Relaxed structures: WMo2ReS8

In WMo2ReS8, one Mo atom in 4 (site 2 of 2) was replaced by Fe or Bi. All runs used one cell of 24 atoms, in which the atoms and the lattice relaxed.

Fe substituting for Mo (site 2 of 2) in WMo2ReS8 (Pmm2), 1 in 4, spin-polarized, relaxed in PBE+D3(BJ) (VASP):
{"group": "Amm2", "cell": {"a": 11.913, "b": 6.305, "c": 10.889}, "sites": [["Fe", "2b", 0.5, 0, 0.835], ["Mo", "2b", 0.5, 0, 0.331], ["Mo", "4d", 0, 0.2496, 0.9105], ["Re", "2a", 0, 0, 0.1738], ["Re", "2a", 0, 0, 0.6748], ["S", "4c", 0.1347, 0, 0.3345], ["S", "4c", 0.1348, 0, 0.8346], ["S", "4c", 0.3681, 0, 0.1649], ["S", "4c", 0.3724, 0, 0.6705], ["S", "8f", 0.1279, 0.2493, 0.5842], ["S", "8f", 0.3719, 0.2447, 0.9137], ["W", "4e", 0.5, 0.2488, 0.0821]]}

Bi substituting for Mo (site 2 of 2) in WMo2ReS8 (Pmm2), 1 in 4, relaxed in PBE+D3(BJ) (VASP):
{"group": "Amm2", "cell": {"a": 11.744, "b": 6.567, "c": 11.275}, "sites": [["Bi", "2b", 0.5, 0, 0.834], ["Mo", "2b", 0.5, 0, 0.3359], ["Mo", "4d", 0, 0.25, 0.414], ["Re", "2a", 0, 0, 0.1689], ["Re", "2a", 0, 0, 0.6694], ["S", "4c", 0.1298, 0, 0.8327], ["S", "4c", 0.1298, 0, 0.3324], ["S", "4c", 0.362, 0, 0.6508], ["S", "4c", 0.3729, 0, 0.165], ["S", "8f", 0.1258, 0.2498, 0.5855], ["S", "8f", 0.3621, 0.2259, 0.4243], ["W", "4e", 0.5, 0.2445, 0.5813]]}
